Relaxed structures: MgPt2Al

Films of MgPt2Al with (110) faces were cut to different thicknesses. Each has the bulk's composition, and bare surfaces. The in-plane lattice was held at the bulk's, and all atoms relaxed.

The (110) surface of MgPt2Al (P4/mmm), 4.1 Å film, relaxed in r2SCAN:
8
Lattice="7.092 0 0 0 4.1097 0 0 0 15.0475" pbc="T T F"
Al 3.546 2.055 6.349
Mg 0 2.055 6.448
Pt 2.046 0 6.576
Pt 5.046 0 6.576
Pt 2.046 2.055 8.471
Pt 5.046 2.055 8.471
Mg 0 0 8.6
Al 3.546 0 8.699

The (110) surface of MgPt2Al (P4/mmm), 4.1 Å film, relaxed in PBEsol:
8
Lattice="7.0917 0 0 0 4.0949 0 0 0 15.0475" pbc="T T F"
Al 3.546 2.047 6.328
Mg 0 2.047 6.439
Pt 2.046 0 6.589
Pt 5.046 0 6.589
Pt 2.046 2.047 8.458
Pt 5.046 2.047 8.458
Mg 0 0 8.608
Al 3.546 0 8.719

The (110) surface of MgPt2Al (P4/mmm), 6.1 Å film, relaxed in r2SCAN:
12
Lattice="7.092 0 0 0 4.1097 0 0 0 17.0951" pbc="T T F"
Mg 0 2.055 6.341
Al 3.546 2.055 6.339
Pt 2.049 0 6.577
Pt 5.043 0 6.577
Mg 0 0 8.548
Al 3.546 0 8.548
Pt 1.899 2.055 8.548
Pt 5.193 2.055 8.548
Pt 2.049 0 10.518
Pt 5.043 0 10.518
Mg 0 2.055 10.754
Al 3.546 2.055 10.756

The (110) surface of MgPt2Al (P4/mmm), 6.1 Å film, relaxed in PBEsol:
12
Lattice="7.0917 0 0 0 4.0949 0 0 0 17.0951" pbc="T T F"
Mg 0 2.047 6.338
Al 3.546 2.047 6.333
Pt 2.045 0 6.587
Pt 5.047 0 6.587
Mg 0 0 8.548
Al 3.546 0 8.548
Pt 1.901 2.047 8.548
Pt 5.191 2.047 8.548
Pt 2.045 0 10.508
Pt 5.047 0 10.508
Mg 0 2.047 10.757
Al 3.546 2.047 10.762

The (110) surface of MgPt2Al (P4/mmm), 8.2 Å film, relaxed in r2SCAN:
16
Lattice="7.092 0 0 0 4.1097 0 0 0 19.1426" pbc="T T F"
Mg 0 2.055 6.309
Al 3.546 2.055 6.3
Pt 2.064 0 6.589
Pt 5.028 0 6.589
Mg 0 0 8.461
Al 3.546 0 8.582
Pt 1.91 2.055 8.564
Pt 5.182 2.055 8.564
Pt 1.91 0 10.579
Pt 5.182 0 10.579
Al 3.546 2.055 10.561
Mg 0 2.055 10.681
Pt 2.064 2.055 12.553
Pt 5.028 2.055 12.553
Mg 0 0 12.833
Al 3.546 0 12.843

The (110) surface of MgPt2Al (P4/mmm), 8.2 Å film, relaxed in PBEsol:
16
Lattice="7.0917 0 0 0 4.0949 0 0 0 19.1426" pbc="T T F"
Mg 0 2.047 6.305
Al 3.546 2.047 6.299
Pt 2.062 0 6.603
Pt 5.03 0 6.603
Mg 0 0 8.466
Al 3.546 0 8.587
Pt 1.909 2.047 8.567
Pt 5.182 2.047 8.567
Pt 1.909 0 10.576
Pt 5.182 0 10.576
Al 3.546 2.047 10.555
Mg 0 2.047 10.677
Pt 2.062 2.047 12.54
Pt 5.03 2.047 12.54
Mg 0 0 12.838
Al 3.546 0 12.844

The (110) surface of MgPt2Al (P4/mmm), 10.2 Å film, relaxed in r2SCAN:
20
Lattice="7.092 0 0 0 4.1097 0 0 0 21.1901" pbc="T T F"
Mg 0 2.055 6.29
Al 3.546 2.055 6.256
Pt 2.073 0 6.575
Pt 5.019 0 6.575
Mg 0 0 8.428
Al 3.546 0 8.569
Pt 1.922 2.055 8.561
Pt 5.17 2.055 8.561
Pt 1.924 0 10.595
Pt 5.168 0 10.595
Mg 0 2.055 10.595
Al 3.546 2.055 10.595
Al 3.546 0 12.621
Pt 1.922 2.055 12.629
Pt 5.17 2.055 12.629
Mg 0 0 12.762
Pt 2.073 0 14.615
Pt 5.019 0 14.615
Mg 0 2.055 14.9
Al 3.546 2.055 14.934

The (110) surface of MgPt2Al (P4/mmm), 10.2 Å film, relaxed in PBEsol:
20
Lattice="7.0917 0 0 0 4.0949 0 0 0 21.1901" pbc="T T F"
Mg 0 2.047 6.295
Al 3.546 2.047 6.265
Pt 2.07 0 6.595
Pt 5.022 0 6.595
Mg 0 0 8.437
Al 3.546 0 8.582
Pt 1.922 2.047 8.569
Pt 5.17 2.047 8.569
Pt 1.919 0 10.595
Pt 5.173 0 10.595
Mg 0 2.047 10.595
Al 3.546 2.047 10.595
Al 3.546 0 12.608
Pt 1.922 2.047 12.622
Pt 5.17 2.047 12.622
Mg 0 0 12.753
Pt 2.07 0 14.596
Pt 5.022 0 14.596
Mg 0 2.047 14.895
Al 3.546 2.047 14.925
